Relaxed structures: LiNbO3

In LiNbO3, one Nb atom in 8 was replaced by Mo or Hf. All runs used one cell of 40 atoms, in which the atoms and the lattice relaxed.

Mo substituting for Nb in LiNbO3 (R-3), 1 in 8, spin-polarized, relaxed in PBEsol (VASP):
40
Lattice="-0.0037 -5.928 -4.6939 -5.2063 2.99 -4.731 5.2142 2.9989 -4.734" pbc="T T T"
Nb -0.001 0.077 -12.135
O 0.68 -1.335 -10.679
O -1.576 0.178 -10.72
O 0.899 1.359 -10.734
Li -2.632 -1.446 -9.791
Li 2.651 -1.418 -9.763
Li -0.043 2.956 -9.762
Li 0.037 -0.022 -9.107
O -3.507 -2.747 -8.196
O 1.693 -2.745 -8.167
O -1.022 -1.614 -8.164
O 4.165 -1.561 -8.189
O -3.254 -0.035 -8.216
O 1.923 -0.028 -8.162
O -0.854 1.704 -8.221
O 1.597 2.901 -8.179
O -0.655 4.412 -8.209
Nb 0.006 -2.992 -7.353
Nb -2.543 1.538 -7.442
Nb 2.645 1.547 -7.386
Nb -2.603 -1.459 -6.783
Nb 2.584 -1.448 -6.765
Nb 0.029 3.02 -6.767
O 0.61 -4.377 -5.956
O -1.599 -2.822 -5.966
O 0.895 -1.67 -5.955
O -1.957 0.132 -5.984
O 3.286 0.124 -5.969
O -4.249 1.64 -6.042
O 1.036 1.647 -5.978
O -1.692 2.797 -6.001
O 3.502 2.862 -5.983
Li 0.002 0.024 -5.056
Li 0.015 -2.991 -4.392
Li -2.55 1.482 -4.38
Li 2.61 1.518 -4.376
O -0.882 -1.312 -3.504
O -0.665 1.356 -3.479
O 1.635 -0.061 -3.433
Mo -0.018 -0.062 -2.1

Hf substituting for Nb in LiNbO3 (R-3), 1 in 8, spin-polarized, relaxed in PBEsol (VASP):
{"group": "R3", "cell": {"a": 10.429, "c": 14.151}, "sites": [["Hf", "3a", 0, 0, 0.8533], ["Li", "3a", 0, 0, 0.3586], ["Li", "3a", 0, 0, 0.6409], ["Li", "9b", 0.0014, 0.4946, 0.6424], ["Li", "9b", 0.1672, 0.8289, 0.689], ["Nb", "3a", 0, 0, 0.146], ["Nb", "9b", 0.1635, 0.8298, 0.1889], ["Nb", "9b", 0.1638, 0.3347, 0.4789], ["O", "9b", 0.0047, 0.184, 0.5771], ["O", "9b", 0.0091, 0.688, 0.5787], ["O", "9b", 0.0162, 0.1588, 0.2449], ["O", "9b", 0.0223, 0.8481, 0.089], ["O", "9b", 0.0246, 0.3473, 0.0881], ["O", "9b", 0.1523, 0.6751, 0.0905], ["O", "9b", 0.162, 0.1458, 0.754], ["O", "9b", 0.1739, 0.4798, 0.5788]]}
